Relaxed structures: LiZn2AlO4

In LiZn2AlO4, every Al atom was replaced by Sc or In. Each began in the structure of LiZn2AlO4, and the atoms and the lattice relaxed within its symmetry.

LiZn2AlO4 (I-42m), relaxed in r2SCAN+D3(BJ) (our DFT code):
{"group": "I-42m", "cell": {"a": 4.461, "c": 8.655}, "sites": [["Al", "2b", 0, 0, 0.5], ["Li", "2a", 0, 0, 0], ["O", "8i", 0.2301, 0.2301, 0.6165], ["Zn", "4d", 0, 0.5, 0.25]]}

LiZn2AlO4 (I-42m), relaxed in rMS-RPBEl (VASP):
{"group": "I-42m", "cell": {"a": 4.555, "c": 8.783}, "sites": [["Al", "2b", 0, 0, 0.5], ["Li", "2a", 0, 0, 0], ["O", "8i", 0.2276, 0.2276, 0.6166], ["Zn", "4d", 0, 0.5, 0.25]]}

LiZn2AlO4 (I-42m), relaxed in optB88-vdW (SIESTA):
{"group": "I-42m", "cell": {"a": 4.567, "c": 8.676}, "sites": [["Al", "2b", 0, 0, 0.5], ["Li", "2a", 0, 0, 0], ["O", "8i", 0.2311, 0.2311, 0.6161], ["Zn", "4d", 0, 0.5, 0.25]]}

LiZn2ScO4 (I-42m), relaxed in AM05 (VASP):
{"group": "I-42m", "cell": {"a": 4.569, "c": 9.206}, "sites": [["Li", "2a", 0, 0, 0], ["O", "8i", 0.2489, 0.2489, 0.6259], ["Sc", "2b", 0, 0, 0.5], ["Zn", "4d", 0, 0.5, 0.25]]}

LiZn2ScO4 (I-42m), relaxed in r2SCAN+D3(BJ) (our DFT code):
{"group": "I-42m", "cell": {"a": 4.525, "c": 9.194}, "sites": [["Li", "2a", 0, 0, 0], ["O", "8i", 0.2487, 0.2487, 0.1256], ["Sc", "2b", 0, 0, 0.5], ["Zn", "4d", 0, 0.5, 0.25]]}

LiZn2ScO4 (I-42m), relaxed in HSE06 (our DFT code):
{"group": "I-42m", "cell": {"a": 4.562, "c": 9.253}, "sites": [["Li", "2a", 0, 0, 0], ["O", "8i", 0.2483, 0.2483, 0.6256], ["Sc", "2b", 0, 0, 0.5], ["Zn", "4d", 0, 0.5, 0.25]]}

LiZn2ScO4 (I-42m), relaxed in optB88-vdW (SIESTA):
{"group": "I-42m", "cell": {"a": 4.593, "c": 9.339}, "sites": [["Li", "2a", 0, 0, 0], ["O", "8i", 0.25, 0.25, 0.6241], ["Sc", "2b", 0, 0, 0.5], ["Zn", "4d", 0, 0.5, 0.25]]}

LiZn2InO4 (I-42m), relaxed in AM05 (VASP):
{"group": "I-42m", "cell": {"a": 4.596, "c": 9.389}, "sites": [["In", "2b", 0, 0, 0.5], ["Li", "2a", 0, 0, 0], ["O", "8i", 0.2425, 0.2425, 0.1292], ["Zn", "4d", 0, 0.5, 0.25]]}

LiZn2InO4 (I-42m), relaxed in r2SCAN+D3(BJ) (our DFT code):
{"group": "I-42m", "cell": {"a": 4.548, "c": 9.361}, "sites": [["In", "2b", 0, 0, 0.5], ["Li", "2a", 0, 0, 0], ["O", "8i", 0.2405, 0.2405, 0.1286], ["Zn", "4d", 0, 0.5, 0.25]]}

LiZn2InO4 (I-42m), relaxed in rMS-RPBEl (VASP):
{"group": "I-42m", "cell": {"a": 4.669, "c": 9.457}, "sites": [["In", "2b", 0, 0, 0.5], ["Li", "2a", 0, 0, 0], ["O", "8i", 0.2435, 0.2435, 0.1291], ["Zn", "4d", 0, 0.5, 0.25]]}

LiZn2InO4 (I-42m), relaxed in HSE06 (our DFT code):
{"group": "I-42m", "cell": {"a": 4.586, "c": 9.402}, "sites": [["In", "2b", 0, 0, 0.5], ["Li", "2a", 0, 0, 0], ["O", "8i", 0.2439, 0.2439, 0.1286], ["Zn", "4d", 0, 0.5, 0.25]]}

LiZn2InO4 (I-42m), relaxed in optB88-vdW (SIESTA):
{"group": "I-42m", "cell": {"a": 4.631, "c": 9.52}, "sites": [["In", "2b", 0, 0, 0.5], ["Li", "2a", 0, 0, 0], ["O", "8i", 0.2391, 0.2391, 0.1284], ["Zn", "4d", 0, 0.5, 0.25]]}

LiZn2ScO4 (I-42m), held on the lattice of LiZn2AlO4, relaxed in r2SCAN (our DFT code):
{"group": "I-42m", "cell": {"a": 4.483, "c": 8.678}, "sites": [["Li", "2a", 0, 0, 0], ["O", "8i", 0.2427, 0.2427, 0.124], ["Sc", "2b", 0, 0, 0.5], ["Zn", "4d", 0, 0.5, 0.25]]}

LiZn2ScO4 (I-42m), held on the lattice of LiZn2AlO4, relaxed in PBEsol (our DFT code):
{"group": "I-42m", "cell": {"a": 4.487, "c": 8.658}, "sites": [["Li", "2a", 0, 0, 0], ["O", "8i", 0.2433, 0.2433, 0.1239], ["Sc", "2b", 0, 0, 0.5], ["Zn", "4d", 0, 0.5, 0.25]]}

LiZn2ScO4 (I-42m), held on the lattice of LiZn2AlO4, relaxed in AM05 (VASP):
{"group": "I-42m", "cell": {"a": 4.508, "c": 8.68}, "sites": [["Li", "2a", 0, 0, 0], ["O", "8i", 0.2442, 0.2442, 0.1241], ["Sc", "2b", 0, 0, 0.5], ["Zn", "4d", 0, 0.5, 0.25]]}

LiZn2ScO4 (I-42m), held on the lattice of LiZn2AlO4, relaxed in r2SCAN+D3(BJ) (our DFT code):
{"group": "I-42m", "cell": {"a": 4.461, "c": 8.654}, "sites": [["Li", "2a", 0, 0, 0], ["O", "8i", 0.2418, 0.2418, 0.1237], ["Sc", "2b", 0, 0, 0.5], ["Zn", "4d", 0, 0.5, 0.25]]}

LiZn2ScO4 (I-42m), held on the lattice of LiZn2AlO4, relaxed in HSE06 (our DFT code):
{"group": "I-42m", "cell": {"a": 4.499, "c": 8.684}, "sites": [["Li", "2a", 0, 0, 0], ["O", "8i", 0.2444, 0.2444, 0.1237], ["Sc", "2b", 0, 0, 0.5], ["Zn", "4d", 0, 0.5, 0.25]]}

LiZn2ScO4 (I-42m), held on the lattice of LiZn2AlO4, relaxed in optB88-vdW (SIESTA):
{"group": "I-42m", "cell": {"a": 4.567, "c": 8.675}, "sites": [["Li", "2a", 0, 0, 0], ["O", "8i", 0.2438, 0.2438, 0.1223], ["Sc", "2b", 0, 0, 0.5], ["Zn", "4d", 0, 0.5, 0.25]]}
